Relaxed structures: LaFClI

In LaFClI, every La atom was replaced by Sc, Y, Gd or Lu. Each began in the structure of LaFClI, and the atoms and the lattice relaxed within its symmetry.

LaFClI (R3m), relaxed in rVV10 (our DFT code):
{"group": "R3m", "cell": {"a": 4.264, "c": 21.141}, "sites": [["Cl", "3a", 0, 0, 0.2511], ["F", "3a", 0, 0, 0.6655], ["I", "3a", 0, 0, 0.4412], ["La", "3a", 0, 0, 0.9992]]}

LaFClI (R3m), relaxed in HSE06+D3(BJ) (our DFT code):
{"group": "R3m", "cell": {"a": 4.199, "c": 20.746}, "sites": [["Cl", "3a", 0, 0, 0.7489], ["F", "3a", 0, 0, 0.3345], ["I", "3a", 0, 0, 0.5589], ["La", "3a", 0, 0, 0.0007]]}

LaFClI (R3m), relaxed in PBEsol+D3(BJ) (SIESTA):
{"group": "R3m", "cell": {"a": 4.186, "c": 20.243}, "sites": [["Cl", "3a", 0, 0, 0.7505], ["F", "3a", 0, 0, 0.3348], ["I", "3a", 0, 0, 0.557], ["La", "3a", 0, 0, 0.0007]]}

ScFClI (R3m), relaxed in r2SCAN+D3(BJ) (our DFT code):
{"group": "R3m", "cell": {"a": 3.782, "c": 21.178}, "sites": [["Cl", "3a", 0, 0, 0.7445], ["F", "3a", 0, 0, 0.333], ["I", "3a", 0, 0, 0.5657], ["Sc", "3a", 0, 0, 0.9998]]}

ScFClI (R3m), relaxed in HSE06+D3(BJ) (our DFT code):
{"group": "R3m", "cell": {"a": 3.754, "c": 20.66}, "sites": [["Cl", "3a", 0, 0, 0.2539], ["F", "3a", 0, 0, 0.6668], ["I", "3a", 0, 0, 0.4359], ["Sc", "3a", 0, 0, 0.0004]]}

YFClI (R3m), relaxed in r2SCAN+D3(BJ) (our DFT code):
{"group": "R3m", "cell": {"a": 3.991, "c": 21.424}, "sites": [["Cl", "3a", 0, 0, 0.7453], ["F", "3a", 0, 0, 0.3339], ["I", "3a", 0, 0, 0.5639], ["Y", "3a", 0, 0, 0.9999]]}

YFClI (R3m), relaxed in HSE06+D3(BJ) (our DFT code):
{"group": "R3m", "cell": {"a": 3.962, "c": 20.843}, "sites": [["Cl", "3a", 0, 0, 0.2528], ["F", "3a", 0, 0, 0.666], ["I", "3a", 0, 0, 0.4382], ["Y", "3a", 0, 0, 0]]}

GdFClI (R3m), spin-polarized, relaxed in r2SCAN+D3(BJ) (our DFT code):
{"group": "R3m", "cell": {"a": 4.046, "c": 21.364}, "sites": [["Cl", "3a", 0, 0, 0.7458], ["F", "3a", 0, 0, 0.334], ["Gd", "3a", 0, 0, 0], ["I", "3a", 0, 0, 0.5632]]}

GdFClI (R3m), spin-polarized, relaxed in HSE06+D3(BJ) (our DFT code):
{"group": "R3m", "cell": {"a": 4.025, "c": 20.728}, "sites": [["Cl", "3a", 0, 0, 0.2521], ["F", "3a", 0, 0, 0.6658], ["Gd", "3a", 0, 0, 0.9999], ["I", "3a", 0, 0, 0.4392]]}

LuFClI (R3m), relaxed in r2SCAN+D3(BJ) (our DFT code):
{"group": "R3m", "cell": {"a": 3.924, "c": 21.332}, "sites": [["Cl", "3a", 0, 0, 0.7448], ["F", "3a", 0, 0, 0.3339], ["I", "3a", 0, 0, 0.5647], ["Lu", "3a", 0, 0, 0.9996]]}

LuFClI (R3m), relaxed in HSE06+D3(BJ) (our DFT code):
{"group": "R3m", "cell": {"a": 3.911, "c": 20.784}, "sites": [["Cl", "3a", 0, 0, 0.2533], ["F", "3a", 0, 0, 0.6659], ["I", "3a", 0, 0, 0.4375], ["Lu", "3a", 0, 0, 0.0003]]}

LuFClI (R3m), relaxed in PBEsol+D3(BJ) (SIESTA):
{"group": "R3m", "cell": {"a": 3.893, "c": 20.286}, "sites": [["Cl", "3a", 0, 0, 0.2519], ["F", "3a", 0, 0, 0.6658], ["I", "3a", 0, 0, 0.4389], ["Lu", "3a", 0, 0, 0.0003]]}

LuFClI (R3m), held on the lattice of LaFClI, relaxed in rVV10 (our DFT code):
{"group": "R3m", "cell": {"a": 4.264, "c": 21.141}, "sites": [["Cl", "3a", 0, 0, 0.741], ["F", "3a", 0, 0, 0.3348], ["I", "3a", 0, 0, 0.567], ["Lu", "3a", 0, 0, 0.0003]]}

LuFClI (R3m), held on the lattice of LaFClI, relaxed in r2SCAN+D3(BJ) (our DFT code):
{"group": "R3m", "cell": {"a": 4.231, "c": 21.46}, "sites": [["Cl", "3a", 0, 0, 0.2615], ["F", "3a", 0, 0, 0.6654], ["I", "3a", 0, 0, 0.4302], ["Lu", "3a", 0, 0, 0]]}

LuFClI (R3m), held on the lattice of LaFClI, relaxed in HSE06+D3(BJ) (our DFT code):
{"group": "R3m", "cell": {"a": 4.199, "c": 20.739}, "sites": [["Cl", "3a", 0, 0, 0.7415], ["F", "3a", 0, 0, 0.3348], ["I", "3a", 0, 0, 0.5666], ["Lu", "3a", 0, 0, 0.0002]]}
